Relaxed structures: Sr2RuH6

Biaxial strain was applied to Sr2RuH6 in the (001) plane. Positive strain is tensile. The atoms and the rest of the lattice relaxed, so that the only stress is the imposed one.

Sr2RuH6 (Fm-3m), relaxed in r2SCAN (our DFT code):
{"group": "Fm-3m", "cell": {"a": 7.591}, "sites": [["H", "24e", 0, 0, 0.2261], ["Ru", "4a", 0, 0, 0], ["Sr", "8c", 0.25, 0.25, 0.25]]}

Sr2RuH6 (Fm-3m), relaxed in r2SCAN+D3(BJ)-ATM (our DFT code):
{"group": "Fm-3m", "cell": {"a": 7.555}, "sites": [["H", "24e", 0, 0, 0.2271], ["Ru", "4a", 0, 0, 0], ["Sr", "8c", 0.25, 0.25, 0.25]]}

Sr2RuH6 (Fm-3m), relaxed in mBEEF (VASP):
{"group": "Fm-3m", "cell": {"a": 7.657}, "sites": [["H", "24e", 0, 0, 0.2236], ["Ru", "4a", 0, 0, 0], ["Sr", "8c", 0.25, 0.25, 0.25]]}

Sr2RuH6 (Fm-3m), +1% biaxial strain in the (001) plane, relaxed in r2SCAN (our DFT code):
{"group": "I4/mmm", "cell": {"a": 5.422, "c": 7.558}, "sites": [["H", "4e", 0, 0, 0.2272], ["H", "8h", 0.2241, 0.2241, 0], ["Ru", "2a", 0, 0, 0], ["Sr", "4d", 0, 0.5, 0.25]]}

Sr2RuH6 (Fm-3m), +1% biaxial strain in the (001) plane, relaxed in PBEsol (our DFT code):
{"group": "I4/mmm", "cell": {"a": 5.371, "c": 7.486}, "sites": [["H", "4e", 0, 0, 0.2291], ["H", "8h", 0.2258, 0.2258, 0], ["Ru", "2a", 0, 0, 0], ["Sr", "4d", 0, 0.5, 0.25]]}

Sr2RuH6 (Fm-3m), +1% biaxial strain in the (001) plane, relaxed in LDA (GPAW):
{"group": "I4/mmm", "cell": {"a": 5.322, "c": 7.414}, "sites": [["H", "4e", 0, 0, 0.2298], ["H", "8h", 0.2264, 0.2264, 0], ["Ru", "2a", 0, 0, 0], ["Sr", "4d", 0, 0.5, 0.25]]}

Sr2RuH6 (Fm-3m), +1% biaxial strain in the (001) plane, relaxed in r2SCAN+D3(BJ)-ATM (our DFT code):
{"group": "I4/mmm", "cell": {"a": 5.395, "c": 7.521}, "sites": [["H", "4e", 0, 0, 0.2283], ["H", "8h", 0.225, 0.225, 0], ["Ru", "2a", 0, 0, 0], ["Sr", "4d", 0, 0.5, 0.25]]}

Sr2RuH6 (Fm-3m), +1% biaxial strain in the (001) plane, relaxed in mBEEF (VASP):
{"group": "I4/mmm", "cell": {"a": 5.469, "c": 7.628}, "sites": [["H", "4e", 0, 0, 0.2246], ["H", "8h", 0.2216, 0.2216, 0], ["Ru", "2a", 0, 0, 0], ["Sr", "4d", 0, 0.5, 0.25]]}

Sr2RuH6 (Fm-3m), +2% biaxial strain in the (001) plane, relaxed in r2SCAN (our DFT code):
{"group": "I4/mmm", "cell": {"a": 5.475, "c": 7.526}, "sites": [["H", "4e", 0, 0, 0.2283], ["H", "8h", 0.2221, 0.2221, 0], ["Ru", "2a", 0, 0, 0], ["Sr", "4d", 0, 0.5, 0.25]]}

Sr2RuH6 (Fm-3m), +2% biaxial strain in the (001) plane, relaxed in PBEsol (our DFT code):
{"group": "I4/mmm", "cell": {"a": 5.424, "c": 7.452}, "sites": [["H", "4e", 0, 0, 0.2302], ["H", "8h", 0.2238, 0.2238, 0], ["Ru", "2a", 0, 0, 0], ["Sr", "4d", 0, 0.5, 0.25]]}

Sr2RuH6 (Fm-3m), +2% biaxial strain in the (001) plane, relaxed in LDA (GPAW):
{"group": "I4/mmm", "cell": {"a": 5.375, "c": 7.378}, "sites": [["H", "4e", 0, 0, 0.231], ["H", "8h", 0.2243, 0.2243, 0], ["Ru", "2a", 0, 0, 0], ["Sr", "4d", 0, 0.5, 0.25]]}

Sr2RuH6 (Fm-3m), +2% biaxial strain in the (001) plane, relaxed in r2SCAN+D3(BJ)-ATM (our DFT code):
{"group": "I4/mmm", "cell": {"a": 5.449, "c": 7.488}, "sites": [["H", "4e", 0, 0, 0.2294], ["H", "8h", 0.223, 0.223, 0], ["Ru", "2a", 0, 0, 0], ["Sr", "4d", 0, 0.5, 0.25]]}

Sr2RuH6 (Fm-3m), +2% biaxial strain in the (001) plane, relaxed in mBEEF (VASP):
{"group": "I4/mmm", "cell": {"a": 5.523, "c": 7.6}, "sites": [["H", "4e", 0, 0, 0.2256], ["H", "8h", 0.2197, 0.2197, 0], ["Ru", "2a", 0, 0, 0], ["Sr", "4d", 0, 0.5, 0.25]]}

Sr2RuH6 (Fm-3m), +3% biaxial strain in the (001) plane, relaxed in r2SCAN (our DFT code):
{"group": "I4/mmm", "cell": {"a": 5.529, "c": 7.496}, "sites": [["H", "4e", 0, 0, 0.2293], ["H", "8h", 0.2201, 0.2201, 0], ["Ru", "2a", 0, 0, 0], ["Sr", "4d", 0, 0.5, 0.25]]}

Sr2RuH6 (Fm-3m), +3% biaxial strain in the (001) plane, relaxed in PBEsol (our DFT code):
{"group": "I4/mmm", "cell": {"a": 5.477, "c": 7.421}, "sites": [["H", "4e", 0, 0, 0.2313], ["H", "8h", 0.2217, 0.2217, 0], ["Ru", "2a", 0, 0, 0], ["Sr", "4d", 0, 0.5, 0.25]]}

Sr2RuH6 (Fm-3m), +3% biaxial strain in the (001) plane, relaxed in LDA (GPAW):
{"group": "I4/mmm", "cell": {"a": 5.428, "c": 7.343}, "sites": [["H", "4e", 0, 0, 0.2322], ["H", "8h", 0.2222, 0.2222, 0], ["Ru", "2a", 0, 0, 0], ["Sr", "4d", 0, 0.5, 0.25]]}

Sr2RuH6 (Fm-3m), +3% biaxial strain in the (001) plane, relaxed in r2SCAN+D3(BJ)-ATM (our DFT code):
{"group": "I4/mmm", "cell": {"a": 5.502, "c": 7.456}, "sites": [["H", "4e", 0, 0, 0.2305], ["H", "8h", 0.2211, 0.2211, 0], ["Ru", "2a", 0, 0, 0], ["Sr", "4d", 0, 0.5, 0.25]]}

Sr2RuH6 (Fm-3m), +3% biaxial strain in the (001) plane, relaxed in mBEEF (VASP):
{"group": "I4/mmm", "cell": {"a": 5.577, "c": 7.572}, "sites": [["H", "4e", 0, 0, 0.2266], ["H", "8h", 0.2178, 0.2178, 0], ["Ru", "2a", 0, 0, 0], ["Sr", "4d", 0, 0.5, 0.25]]}

Sr2RuH6 (Fm-3m), +3% biaxial strain in the (001) plane, other dimensions held, relaxed in r2SCAN (our DFT code):
{"group": "I4/mmm", "cell": {"a": 5.529, "c": 7.591}, "sites": [["H", "4e", 0, 0, 0.2266], ["H", "8h", 0.2202, 0.2202, 0], ["Ru", "2a", 0, 0, 0], ["Sr", "4d", 0, 0.5, 0.25]]}

Sr2RuH6 (Fm-3m), +3% biaxial strain in the (001) plane, other dimensions held, relaxed in PBEsol (our DFT code):
{"group": "I4/mmm", "cell": {"a": 5.477, "c": 7.52}, "sites": [["H", "4e", 0, 0, 0.2284], ["H", "8h", 0.2218, 0.2218, 0], ["Ru", "2a", 0, 0, 0], ["Sr", "4d", 0, 0.5, 0.25]]}

Sr2RuH6 (Fm-3m), +3% biaxial strain in the (001) plane, other dimensions held, relaxed in LDA (GPAW):
{"group": "I4/mmm", "cell": {"a": 5.428, "c": 7.452}, "sites": [["H", "4e", 0, 0, 0.229], ["H", "8h", 0.2224, 0.2224, 0], ["Ru", "2a", 0, 0, 0], ["Sr", "4d", 0, 0.5, 0.25]]}

Sr2RuH6 (Fm-3m), +3% biaxial strain in the (001) plane, other dimensions held, relaxed in r2SCAN+D3(BJ)-ATM (our DFT code):
{"group": "I4/mmm", "cell": {"a": 5.502, "c": 7.555}, "sites": [["H", "4e", 0, 0, 0.2276], ["H", "8h", 0.2212, 0.2212, 0], ["Ru", "2a", 0, 0, 0], ["Sr", "4d", 0, 0.5, 0.25]]}

Sr2RuH6 (Fm-3m), +3% biaxial strain in the (001) plane, other dimensions held, relaxed in mBEEF (VASP):
{"group": "I4/mmm", "cell": {"a": 5.577, "c": 7.657}, "sites": [["H", "4e", 0, 0, 0.2243], ["H", "8h", 0.218, 0.218, 0], ["Ru", "2a", 0, 0, 0], ["Sr", "4d", 0, 0.5, 0.25]]}
